Computed properties of YZrB4 (Immm)

This crystal was built from YB2 (P6/mmm) by replacing 50% of the Y by Zr in an ordered pattern.

We optimised the atoms and lattice with plane-wave PBE in VASP, keeping the symmetry. For comparison we relaxed it with the machine-learned potential SevenNet-0.

Computing times, on virtual CPUs of a shared server
Method | k-points | One run
PBE (VASP) | 13×13×13 | not given
r2SCAN (GPAW) | 13×13×13 | 6.9 min on 8 CPUs
SevenNet-0 | n/a | under 1 s on 1 CPU
One run is the wall time to compute the 6-atom cell from scratch, at fixed geometry with those k-points, plus any analysis of its bands, orbitals and charges, which differs between methods.

The plasma energy is the unscreened one, from the bands' slopes on the Fermi surface, which was sampled on a fine grid of its own, and not on the k-mesh. It is not the plasmon's energy, which is shifted by transitions between bands. Among metals that have been measured, Drude fits to optical data mostly come within 10% of such values for simple and noble metals. They are up to about 40% lower for transition metals and their compounds, and lower still for strongly correlated ones. The mean over directions is a root mean square. The product ρλ of resistivity and mean free path follows from the Fermi surface alone, which was sampled on a fine grid of its own, and not on the k-mesh. It assumes one mean free path λ for all electrons, and gives neither ρ nor λ by itself. The smaller it is, the less resistivity a thin film's or wire's surfaces add. As a guide to real films it is rough: among metals that have been measured, fits to resistivity against thickness match it for some, and are larger for most, at times tenfold. The mean over directions is a harmonic one.

The crystal is orthorhombic (Immm). Its primitive cell in fractional coordinates:
a, b, c = 3.226, 4.907, 4.907 Å; α, β, γ = 82.36°, 70.81°, 109.19°
B 0.3337 0.5852 0.9177
B 0.3337 0.0823 0.4148
B 0.6663 0.4148 0.0823
B 0.6663 0.9177 0.5852
Zr 0 0 0
Y 0 0.5 0.5

Property | PBE | SevenNet-0
Formation energy (eV/atom) | −0.776 | −0.779
Volume per atom (Å³) | 11.12 | 11.08
Drude plasma energy (mean over directions), in eV | 4.96 | n/a
Resistivity times mean free path, ρλ (mean over directions), in 10⁻¹⁶ Ω m² | 14.0 | n/a

It has no band gap in PBE, and the states at the Fermi level are mainly Zr d and Y d.

At 0 K, SevenNet-0 finds no imaginary vibration in a supercell of 48 atoms. Its PBE energy of mixing from YB2 and ZrB2 in the P6/mmm structure is +21 meV/atom.